Relaxed structures: Hf4In2BN

In Hf4In2BN, one B atom in 4 was replaced by C, Al or Se. All runs used one cell of 32 atoms, in which the atoms and the lattice relaxed.

Hf4In2BN (P-3m1), relaxed in HSEsol:
{"group": "P-3m1", "cell": {"a": 3.321, "c": 14.646}, "sites": [["B", "1a", 0, 0, 0], ["Hf", "2d", "1/3", "2/3", 0.58], ["Hf", "2d", "1/3", "2/3", 0.9136], ["In", "2d", "1/3", "2/3", 0.2552], ["N", "1b", 0, 0, 0.5]]}

Hf4In2BN (P-3m1), relaxed in HSE06:
{"group": "P-3m1", "cell": {"a": 3.347, "c": 14.773}, "sites": [["B", "1a", 0, 0, 0], ["Hf", "2d", "1/3", "2/3", 0.5798], ["Hf", "2d", "1/3", "2/3", 0.9141], ["In", "2d", "1/3", "2/3", 0.2552], ["N", "1b", 0, 0, 0.5]]}

C substituting for B in Hf4In2BN (P-3m1), 1 in 4, relaxed in r2SCAN:
{"group": "P-3m1", "cell": {"a": 6.666, "c": 14.697}, "sites": [["B", "3e", 0, 0.5, 0], ["C", "1a", 0, 0, 0], ["Hf", "2d", "1/3", "2/3", 0.5809], ["Hf", "2d", "1/3", "2/3", 0.9133], ["Hf", "6i", 0.1642, 0.3284, 0.0849], ["Hf", "6i", 0.1668, 0.3336, 0.4195], ["In", "2d", "1/3", "2/3", 0.2535], ["In", "6i", 0.166, 0.3321, 0.7456], ["N", "1b", 0, 0, 0.5], ["N", "3f", 0, 0.5, 0.5]]}

C substituting for B in Hf4In2BN (P-3m1), 1 in 4, relaxed in PBEsol:
{"group": "P-3m1", "cell": {"a": 6.618, "c": 14.606}, "sites": [["B", "3e", 0, 0.5, 0], ["C", "1a", 0, 0, 0], ["Hf", "2d", "1/3", "2/3", 0.5807], ["Hf", "2d", "1/3", "2/3", 0.9129], ["Hf", "6i", 0.1639, 0.3278, 0.0852], ["Hf", "6i", 0.1668, 0.3335, 0.4196], ["In", "2d", "1/3", "2/3", 0.2533], ["In", "6i", 0.1662, 0.3323, 0.7456], ["N", "1b", 0, 0, 0.5], ["N", "3f", 0, 0.5, 0.5]]}

C substituting for B in Hf4In2BN (P-3m1), 1 in 4, relaxed in HSEsol:
{"group": "P-3m1", "cell": {"a": 6.619, "c": 14.606}, "sites": [["B", "3e", 0, 0.5, 0], ["C", "1a", 0, 0, 0], ["Hf", "2d", "1/3", "2/3", 0.5805], ["Hf", "2d", "1/3", "2/3", 0.9131], ["Hf", "6i", 0.1641, 0.3282, 0.0851], ["Hf", "6i", 0.1668, 0.3336, 0.4198], ["In", "2d", "1/3", "2/3", 0.2536], ["In", "6i", 0.166, 0.3321, 0.7455], ["N", "1b", 0, 0, 0.5], ["N", "3f", 0, 0.5, 0.5]]}

C substituting for B in Hf4In2BN (P-3m1), 1 in 4, relaxed in HSE06:
{"group": "P-3m1", "cell": {"a": 6.67, "c": 14.733}, "sites": [["B", "3e", 0, 0.5, 0], ["C", "1a", 0, 0, 0], ["Hf", "2d", "1/3", "2/3", 0.5804], ["Hf", "2d", "1/3", "2/3", 0.9136], ["Hf", "6i", 0.1642, 0.3285, 0.0846], ["Hf", "6i", 0.1668, 0.3336, 0.4199], ["In", "2d", "1/3", "2/3", 0.2536], ["In", "6i", 0.1661, 0.3321, 0.7455], ["N", "1b", 0, 0, 0.5], ["N", "3f", 0, 0.5, 0.5]]}

Al substituting for B in Hf4In2BN (P-3m1), 1 in 4, relaxed in r2SCAN:
{"group": "P-3m1", "cell": {"a": 6.696, "c": 14.951}, "sites": [["Al", "1a", 0, 0, 0], ["B", "3e", 0, 0.5, 0], ["Hf", "2d", "1/3", "2/3", 0.579], ["Hf", "2d", "1/3", "2/3", 0.914], ["Hf", "6i", 0.166, 0.332, 0.4202], ["Hf", "6i", 0.1832, 0.3664, 0.0969], ["In", "2d", "1/3", "2/3", 0.2654], ["In", "6i", 0.1683, 0.3366, 0.7431], ["N", "1b", 0, 0, 0.5], ["N", "3f", 0, 0.5, 0.5]]}

Al substituting for B in Hf4In2BN (P-3m1), 1 in 4, relaxed in PBEsol:
{"group": "P-3m1", "cell": {"a": 6.635, "c": 14.902}, "sites": [["Al", "1a", 0, 0, 0], ["B", "3e", 0, 0.5, 0], ["Hf", "2d", "1/3", "2/3", 0.5791], ["Hf", "2d", "1/3", "2/3", 0.9131], ["Hf", "6i", 0.166, 0.332, 0.4205], ["Hf", "6i", 0.1837, 0.3675, 0.0981], ["In", "2d", "1/3", "2/3", 0.2662], ["In", "6i", 0.168, 0.3359, 0.7429], ["N", "1b", 0, 0, 0.5], ["N", "3f", 0, 0.5, 0.5]]}

Al substituting for B in Hf4In2BN (P-3m1), 1 in 4, relaxed in HSEsol:
{"group": "P-3m1", "cell": {"a": 6.638, "c": 14.879}, "sites": [["Al", "1a", 0, 0, 0], ["B", "3e", 0, 0.5, 0], ["Hf", "2d", "1/3", "2/3", 0.5791], ["Hf", "2d", "1/3", "2/3", 0.9133], ["Hf", "6i", 0.166, 0.3321, 0.4205], ["Hf", "6i", 0.1833, 0.3666, 0.0978], ["In", "2d", "1/3", "2/3", 0.2658], ["In", "6i", 0.1682, 0.3363, 0.7428], ["N", "1b", 0, 0, 0.5], ["N", "3f", 0, 0.5, 0.5]]}

Al substituting for B in Hf4In2BN (P-3m1), 1 in 4, relaxed in HSE06:
{"group": "P-3m1", "cell": {"a": 6.704, "c": 14.97}, "sites": [["Al", "1a", 0, 0, 0], ["B", "3e", 0, 0.5, 0], ["Hf", "2d", "1/3", "2/3", 0.5787], ["Hf", "2d", "1/3", "2/3", 0.9141], ["Hf", "6i", 0.1661, 0.3322, 0.4207], ["Hf", "6i", 0.1832, 0.3665, 0.0967], ["In", "2d", "1/3", "2/3", 0.2654], ["In", "6i", 0.1681, 0.3361, 0.7429], ["N", "1b", 0, 0, 0.5], ["N", "3f", 0, 0.5, 0.5]]}

Se substituting for B in Hf4In2BN (P-3m1), 1 in 4, relaxed in r2SCAN:
{"group": "P-3m1", "cell": {"a": 6.751, "c": 14.707}, "sites": [["B", "3e", 0, 0.5, 0], ["Hf", "2d", "1/3", "2/3", 0.5797], ["Hf", "2d", "1/3", "2/3", 0.9127], ["Hf", "6i", 0.1661, 0.3322, 0.42], ["Hf", "6i", 0.1801, 0.3603, 0.0923], ["In", "2d", "1/3", "2/3", 0.2613], ["In", "6i", 0.1669, 0.3338, 0.7445], ["N", "1b", 0, 0, 0.5], ["N", "3f", 0, 0.5, 0.5], ["Se", "1a", 0, 0, 0]]}

Se substituting for B in Hf4In2BN (P-3m1), 1 in 4, relaxed in PBEsol:
{"group": "P-3m1", "cell": {"a": 6.696, "c": 14.634}, "sites": [["B", "3e", 0, 0.5, 0], ["Hf", "2d", "1/3", "2/3", 0.5797], ["Hf", "2d", "1/3", "2/3", 0.9122], ["Hf", "6i", 0.1662, 0.3323, 0.4202], ["Hf", "6i", 0.1799, 0.3598, 0.0929], ["In", "2d", "1/3", "2/3", 0.2615], ["In", "6i", 0.1668, 0.3337, 0.7445], ["N", "1b", 0, 0, 0.5], ["N", "3f", 0, 0.5, 0.5], ["Se", "1a", 0, 0, 0]]}

Se substituting for B in Hf4In2BN (P-3m1), 1 in 4, relaxed in HSEsol:
{"group": "P-3m1", "cell": {"a": 6.704, "c": 14.594}, "sites": [["B", "3e", 0, 0.5, 0], ["Hf", "2d", "1/3", "2/3", 0.5795], ["Hf", "2d", "1/3", "2/3", 0.9125], ["Hf", "6i", 0.1662, 0.3324, 0.4201], ["Hf", "6i", 0.1794, 0.3589, 0.0922], ["In", "2d", "1/3", "2/3", 0.261], ["In", "6i", 0.1668, 0.3336, 0.7445], ["N", "1b", 0, 0, 0.5], ["N", "3f", 0, 0.5, 0.5], ["Se", "1a", 0, 0, 0]]}

Se substituting for B in Hf4In2BN (P-3m1), 1 in 4, relaxed in HSE06:
{"group": "P-3m1", "cell": {"a": 6.759, "c": 14.721}, "sites": [["B", "3e", 0, 0.5, 0], ["Hf", "2d", "1/3", "2/3", 0.5793], ["Hf", "2d", "1/3", "2/3", 0.913], ["Hf", "6i", 0.1662, 0.3324, 0.4203], ["Hf", "6i", 0.1797, 0.3594, 0.0917], ["In", "2d", "1/3", "2/3", 0.261], ["In", "6i", 0.1668, 0.3336, 0.7445], ["N", "1b", 0, 0, 0.5], ["N", "3f", 0, 0.5, 0.5], ["Se", "1a", 0, 0, 0]]}
